Relaxed structures: Zr3O

In Zr3O, one O atom in 8 was replaced by B, S or Cl. All runs used one cell of 32 atoms, in which the atoms and the lattice relaxed.

B substituting for O in Zr3O (R-3c), 1 in 8, relaxed in r2SCAN (VASP):
{"group": "R-3", "cell": {"a": 11.335, "c": 15.754}, "sites": [["B", "3b", 0, 0, 0.5], ["O", "3a", 0, 0, 0], ["O", "9d", 0, 0.5, 0.5], ["O", "9e", 0, 0.5, 0], ["Zr", "18f", 0.0007, 0.1717, 0.2486], ["Zr", "18f", 0.0009, 0.1677, 0.5865], ["Zr", "18f", 0.0013, 0.673, 0.2503], ["Zr", "18f", 0.0066, 0.1676, 0.917]]}

B substituting for O in Zr3O (R-3c), 1 in 8, relaxed in PBEsol (VASP):
{"group": "R-3", "cell": {"a": 11.211, "c": 15.6}, "sites": [["B", "3b", 0, 0, 0.5], ["O", "3a", 0, 0, 0], ["O", "9d", 0, 0.5, 0.5], ["O", "9e", 0, 0.5, 0], ["Zr", "18f", 0.0009, 0.1712, 0.2486], ["Zr", "18f", 0.0017, 0.6728, 0.2497], ["Zr", "18f", 0.0018, 0.1687, 0.5868], ["Zr", "18f", 0.0065, 0.1677, 0.917]]}

S substituting for O in Zr3O (R-3c), 1 in 8, relaxed in r2SCAN (VASP):
{"group": "R-3", "cell": {"a": 11.385, "c": 15.793}, "sites": [["O", "3a", 0, 0, 0], ["O", "9d", 0, 0.5, 0.5], ["O", "9e", 0, 0.5, 0], ["S", "3b", 0, 0, 0.5], ["Zr", "18f", 0.0007, 0.8292, 0.7504], ["Zr", "18f", 0.0019, 0.1748, 0.591], ["Zr", "18f", 0.0027, 0.6724, 0.2485], ["Zr", "18f", 0.0088, 0.1689, 0.9179]]}

S substituting for O in Zr3O (R-3c), 1 in 8, relaxed in PBEsol (VASP):
{"group": "R-3", "cell": {"a": 11.251, "c": 15.672}, "sites": [["O", "3a", 0, 0, 0], ["O", "9d", 0, 0.5, 0.5], ["O", "9e", 0, 0.5, 0], ["S", "3b", 0, 0, 0.5], ["Zr", "18f", 0.0007, 0.8299, 0.7504], ["Zr", "18f", 0.0023, 0.6632, 0.9147], ["Zr", "18f", 0.0032, 0.1762, 0.591], ["Zr", "18f", 0.0089, 0.169, 0.9179]]}

Cl substituting for O in Zr3O (R-3c), 1 in 8, relaxed in r2SCAN (VASP):
{"group": "R-3", "cell": {"a": 11.392, "c": 15.748}, "sites": [["Cl", "3b", 0, 0, 0.5], ["O", "3a", 0, 0, 0], ["O", "9d", 0, 0.5, 0.5], ["O", "9e", 0, 0.5, 0], ["Zr", "18f", 0.001, 0.8295, 0.7502], ["Zr", "18f", 0.0021, 0.1767, 0.5907], ["Zr", "18f", 0.0027, 0.6634, 0.9146], ["Zr", "18f", 0.0091, 0.1691, 0.918]]}

Cl substituting for O in Zr3O (R-3c), 1 in 8, relaxed in PBEsol (VASP):
{"group": "R-3", "cell": {"a": 11.258, "c": 15.625}, "sites": [["Cl", "3b", 0, 0, 0.5], ["O", "3a", 0, 0, 0], ["O", "9d", 0, 0.5, 0.5], ["O", "9e", 0, 0.5, 0], ["Zr", "18f", 0.001, 0.8301, 0.7502], ["Zr", "18f", 0.0022, 0.663, 0.9144], ["Zr", "18f", 0.003, 0.1773, 0.5905], ["Zr", "18f", 0.0089, 0.1691, 0.918]]}
